Relaxed structures: Ba3Sc2ZrO9

Biaxial strain was applied to Ba3Sc2ZrO9 in the (11-20) plane. Positive strain is tensile. Indices refer to the conventional cell of the ordered crystal (P-3m1). On the cubic axes of the simpler crystal in which Sc and Zr aren't told apart, (11-20) is of the type {110}. The atoms and the rest of the lattice relaxed, so that the only stress is the imposed one.

Ba3Sc2ZrO9 (P-3m1), relaxed in HSEsol+SOC:
{"group": "P-3m1", "cell": {"a": 5.857, "c": 7.195}, "sites": [["Ba", "1a", 0, 0, 0], ["Ba", "2d", "1/3", "2/3", 0.3292], ["O", "3e", 0, 0.5, 0], ["O", "6i", 0.1662, 0.3325, 0.6664], ["Sc", "2d", "1/3", "2/3", 0.8317], ["Zr", "1b", 0, 0, 0.5]]}

Ba3Sc2ZrO9 (P-3m1), +1.5% biaxial strain in the (11-20) plane, relaxed in r2SCAN:
{"group": "C2/m", "cell": {"a": 10.411, "b": 5.853, "c": 7.374, "beta": 90.0}, "sites": [["Ba", "2a", 0, 0, 0], ["Ba", "4i", 0.1671, 0.5, 0.6724], ["O", "2b", 0, 0.5, 0], ["O", "4e", 0.25, 0.25, 0], ["O", "4i", 0.1656, 0, 0.6658], ["O", "8j", 0.083, 0.2495, 0.334], ["Sc", "4i", 0.1665, 0.5, 0.1666], ["Zr", "2c", 0, 0, 0.5]]}

Ba3Sc2ZrO9 (P-3m1), +1.5% biaxial strain in the (11-20) plane, relaxed in PBEsol:
{"group": "C2/m", "cell": {"a": 10.338, "b": 5.81, "c": 7.322, "beta": 90.0}, "sites": [["Ba", "2a", 0, 0, 0], ["Ba", "4i", 0.1671, 0.5, 0.6729], ["O", "2b", 0, 0.5, 0], ["O", "4e", 0.25, 0.25, 0], ["O", "4i", 0.1657, 0, 0.6662], ["O", "8j", 0.0831, 0.2497, 0.3337], ["Sc", "4i", 0.1666, 0.5, 0.1663], ["Zr", "2c", 0, 0, 0.5]]}

Ba3Sc2ZrO9 (P-3m1), +1.5% biaxial strain in the (11-20) plane, relaxed in HSE06:
{"group": "C2/m", "cell": {"a": 10.392, "b": 5.839, "c": 7.363, "beta": 90.0}, "sites": [["Ba", "2a", 0, 0, 0], ["Ba", "4i", 0.1669, 0.5, 0.6716], ["O", "2b", 0, 0.5, 0], ["O", "4e", 0.25, 0.25, 0], ["O", "4i", 0.1656, 0, 0.6649], ["O", "8j", 0.0828, 0.2492, 0.334], ["Sc", "4i", 0.1659, 0.5, 0.1674], ["Zr", "2c", 0, 0, 0.5]]}

Ba3Sc2ZrO9 (P-3m1), +1.5% biaxial strain in the (11-20) plane, relaxed in HSEsol+SOC:
{"group": "C2/m", "cell": {"a": 10.298, "b": 5.785, "c": 7.303, "beta": 90.0}, "sites": [["Ba", "2a", 0, 0, 0], ["Ba", "4i", 0.1669, 0.5, 0.6709], ["O", "2b", 0, 0.5, 0], ["O", "4e", 0.25, 0.25, 0], ["O", "4i", 0.1659, 0, 0.6654], ["O", "8j", 0.0829, 0.2496, 0.3337], ["Sc", "4i", 0.1663, 0.5, 0.1688], ["Zr", "2c", 0, 0, 0.5]]}

Ba3Sc2ZrO9 (P-3m1), +3% biaxial strain in the (11-20) plane, relaxed in r2SCAN:
{"group": "C2/m", "cell": {"a": 10.564, "b": 5.785, "c": 7.483, "beta": 90.0}, "sites": [["Ba", "2a", 0, 0, 0], ["Ba", "4i", 0.1675, 0.5, 0.6731], ["O", "2b", 0, 0.5, 0], ["O", "4e", 0.25, 0.25, 0], ["O", "4i", 0.1649, 0, 0.6651], ["O", "8j", 0.0829, 0.2496, 0.3341], ["Sc", "4i", 0.1662, 0.5, 0.1667], ["Zr", "2c", 0, 0, 0.5]]}

Ba3Sc2ZrO9 (P-3m1), +3% biaxial strain in the (11-20) plane, relaxed in PBEsol:
{"group": "C2/m", "cell": {"a": 10.491, "b": 5.74, "c": 7.43, "beta": 90.0}, "sites": [["Ba", "2a", 0, 0, 0], ["Ba", "4i", 0.1675, 0.5, 0.6737], ["O", "2b", 0, 0.5, 0], ["O", "4e", 0.25, 0.25, 0], ["O", "4i", 0.165, 0, 0.6657], ["O", "8j", 0.0831, 0.2499, 0.3339], ["Sc", "4i", 0.1663, 0.5, 0.1664], ["Zr", "2c", 0, 0, 0.5]]}

Ba3Sc2ZrO9 (P-3m1), +3% biaxial strain in the (11-20) plane, relaxed in HSE06:
{"group": "C2/m", "cell": {"a": 10.546, "b": 5.765, "c": 7.472, "beta": 90.0}, "sites": [["Ba", "2a", 0, 0, 0], ["Ba", "4i", 0.1671, 0.5, 0.6716], ["O", "2b", 0, 0.5, 0], ["O", "4e", 0.25, 0.25, 0], ["O", "4i", 0.1651, 0, 0.6635], ["O", "8j", 0.0825, 0.2494, 0.3339], ["Sc", "4i", 0.1646, 0.5, 0.1683], ["Zr", "2c", 0, 0, 0.5]]}

Ba3Sc2ZrO9 (P-3m1), +3% biaxial strain in the (11-20) plane, relaxed in HSEsol+SOC:
{"group": "C2/m", "cell": {"a": 10.45, "b": 5.711, "c": 7.411, "beta": 90.0}, "sites": [["Ba", "2a", 0, 0, 0], ["Ba", "4i", 0.1671, 0.5, 0.6713], ["O", "2b", 0, 0.5, 0], ["O", "4e", 0.25, 0.25, 0], ["O", "4i", 0.1655, 0, 0.6642], ["O", "8j", 0.0826, 0.2497, 0.3337], ["Sc", "4i", 0.1656, 0.5, 0.1694], ["Zr", "2c", 0, 0, 0.5]]}

Ba3Sc2ZrO9 (P-3m1), +4.5% biaxial strain in the (11-20) plane, relaxed in r2SCAN:
{"group": "C2/m", "cell": {"a": 10.718, "b": 5.715, "c": 7.592, "beta": 90.0}, "sites": [["Ba", "2a", 0, 0, 0], ["Ba", "4i", 0.1681, 0.5, 0.6739], ["O", "2b", 0, 0.5, 0], ["O", "4e", 0.25, 0.25, 0], ["O", "4i", 0.1641, 0, 0.6643], ["O", "8j", 0.0829, 0.2497, 0.3341], ["Sc", "4i", 0.1656, 0.5, 0.1666], ["Zr", "2c", 0, 0, 0.5]]}

Ba3Sc2ZrO9 (P-3m1), +4.5% biaxial strain in the (11-20) plane, relaxed in PBEsol:
{"group": "C2/m", "cell": {"a": 10.643, "b": 5.669, "c": 7.538, "beta": 90.0}, "sites": [["Ba", "2a", 0, 0, 0], ["Ba", "4i", 0.1681, 0.5, 0.6748], ["O", "2b", 0, 0.5, 0], ["O", "4e", 0.25, 0.25, 0], ["O", "4i", 0.1641, 0, 0.6651], ["O", "8j", 0.0832, 0.25, 0.3339], ["Sc", "4i", 0.1659, 0.5, 0.1662], ["Zr", "2c", 0, 0, 0.5]]}

Ba3Sc2ZrO9 (P-3m1), +4.5% biaxial strain in the (11-20) plane, relaxed in HSE06:
{"group": "C2/m", "cell": {"a": 10.7, "b": 5.687, "c": 7.581, "beta": 90.0}, "sites": [["Ba", "2a", 0, 0, 0], ["Ba", "4i", 0.1678, 0.5, 0.672], ["O", "2b", 0, 0.5, 0], ["O", "4e", 0.25, 0.25, 0], ["O", "4i", 0.1645, 0, 0.6621], ["O", "8j", 0.0821, 0.2495, 0.3337], ["Sc", "4i", 0.1628, 0.5, 0.1692], ["Zr", "2c", 0, 0, 0.5]]}

Ba3Sc2ZrO9 (P-3m1), +4.5% biaxial strain in the (11-20) plane, relaxed in HSEsol+SOC:
{"group": "C2/m", "cell": {"a": 10.602, "b": 5.63, "c": 7.519, "beta": 90.0}, "sites": [["Ba", "2a", 0, 0, 0], ["Ba", "4i", 0.1676, 0.5, 0.6725], ["O", "2b", 0, 0.5, 0], ["O", "4e", 0.25, 0.25, 0], ["O", "4i", 0.1648, 0, 0.663], ["O", "8j", 0.0823, 0.2498, 0.3335], ["Sc", "4i", 0.1639, 0.5, 0.1696], ["Zr", "2c", 0, 0, 0.5]]}

Ba3Sc2ZrO9 (P-3m1), +4.5% biaxial strain in the (11-20) plane, other dimensions held, relaxed in r2SCAN:
{"group": "C2/m", "cell": {"a": 10.718, "b": 5.922, "c": 7.592, "beta": 90.0}, "sites": [["Ba", "2a", 0, 0, 0], ["Ba", "4i", 0.1674, 0.5, 0.6734], ["O", "2b", 0, 0.5, 0], ["O", "4e", 0.25, 0.25, 0], ["O", "4i", 0.1642, 0, 0.6644], ["O", "8j", 0.0826, 0.2486, 0.3346], ["Sc", "4i", 0.166, 0.5, 0.1662], ["Zr", "2c", 0, 0, 0.5]]}

Ba3Sc2ZrO9 (P-3m1), +4.5% biaxial strain in the (11-20) plane, other dimensions held, relaxed in PBEsol:
{"group": "C2/m", "cell": {"a": 10.643, "b": 5.88, "c": 7.538, "beta": 90.0}, "sites": [["Ba", "2a", 0, 0, 0], ["Ba", "4i", 0.1673, 0.5, 0.6742], ["O", "2b", 0, 0.5, 0], ["O", "4e", 0.25, 0.25, 0], ["O", "4i", 0.1643, 0, 0.665], ["O", "8j", 0.0827, 0.2488, 0.3344], ["Sc", "4i", 0.1662, 0.5, 0.166], ["Zr", "2c", 0, 0, 0.5]]}

Ba3Sc2ZrO9 (P-3m1), +4.5% biaxial strain in the (11-20) plane, other dimensions held, relaxed in HSE06:
{"group": "C2/m", "cell": {"a": 10.7, "b": 5.911, "c": 7.581, "beta": 90.0}, "sites": [["Ba", "2a", 0, 0, 0], ["Ba", "4i", 0.1671, 0.5, 0.6723], ["O", "2b", 0, 0.5, 0], ["O", "4e", 0.25, 0.25, 0], ["O", "4i", 0.1642, 0, 0.6625], ["O", "8j", 0.082, 0.2484, 0.3343], ["Sc", "4i", 0.1642, 0.5, 0.1671], ["Zr", "2c", 0, 0, 0.5]]}

Ba3Sc2ZrO9 (P-3m1), +4.5% biaxial strain in the (11-20) plane, other dimensions held, relaxed in HSEsol+SOC:
{"group": "C2/m", "cell": {"a": 10.602, "b": 5.858, "c": 7.519, "beta": 90.0}, "sites": [["Ba", "2a", 0, 0, 0], ["Ba", "4i", 0.167, 0.5, 0.6719], ["O", "2b", 0, 0.5, 0], ["O", "4e", 0.25, 0.25, 0], ["O", "4i", 0.1647, 0, 0.6634], ["O", "8j", 0.0823, 0.2489, 0.3344], ["Sc", "4i", 0.165, 0.5, 0.1688], ["Zr", "2c", 0, 0, 0.5]]}
